Relaxed structures: NbMo2

In NbMo2, one Nb atom in 9 was replaced by Sn, Hf or Ta. All runs used one cell of 27 atoms, in which the atoms and the lattice relaxed.

NbMo2 (P-3m1), relaxed in PBEsol (GPAW):
{"group": "P-3m1", "cell": {"a": 3.036, "c": 6.171}, "sites": [["Mo", "2d", "1/3", "2/3", 0.3404], ["Nb", "1a", 0, 0, 0]]}

Sn substituting for Nb in NbMo2 (P-3m1), 1 in 9, relaxed in PBEsol (GPAW):
{"group": "R-3m", "cell": {"a": 9.022, "c": 18.926}, "sites": [["Mo", "18h", 0.1108, 0.5554, 0.1128], ["Mo", "18h", 0.111, 0.222, 0.1184], ["Mo", "18h", 0.111, 0.222, 0.7787], ["Nb", "6c", 0, 0, 0.3336], ["Nb", "18f", 0, 0.3299, 0], ["Sn", "3a", 0, 0, 0]]}

Hf substituting for Nb in NbMo2 (P-3m1), 1 in 9, relaxed in PBEsol (GPAW):
{"group": "R-3m", "cell": {"a": 9.102, "c": 18.655}, "sites": [["Hf", "3a", 0, 0, 0], ["Mo", "18h", 0.1082, 0.5541, 0.7834], ["Mo", "18h", 0.1102, 0.5551, 0.4457], ["Mo", "18h", 0.1109, 0.2217, 0.4464], ["Nb", "6c", 0, 0, 0.3329], ["Nb", "18f", 0, 0.3337, 0]]}

Ta substituting for Nb in NbMo2 (P-3m1), 1 in 9, relaxed in PBEsol (GPAW):
{"group": "R-3m", "cell": {"a": 9.1, "c": 18.551}, "sites": [["Mo", "18h", 0.111, 0.5555, 0.7805], ["Mo", "18h", 0.111, 0.2221, 0.4467], ["Mo", "18h", 0.1111, 0.5555, 0.4468], ["Nb", "6c", 0, 0, 0.3332], ["Nb", "18f", 0, 0.3329, 0], ["Ta", "3a", 0, 0, 0]]}
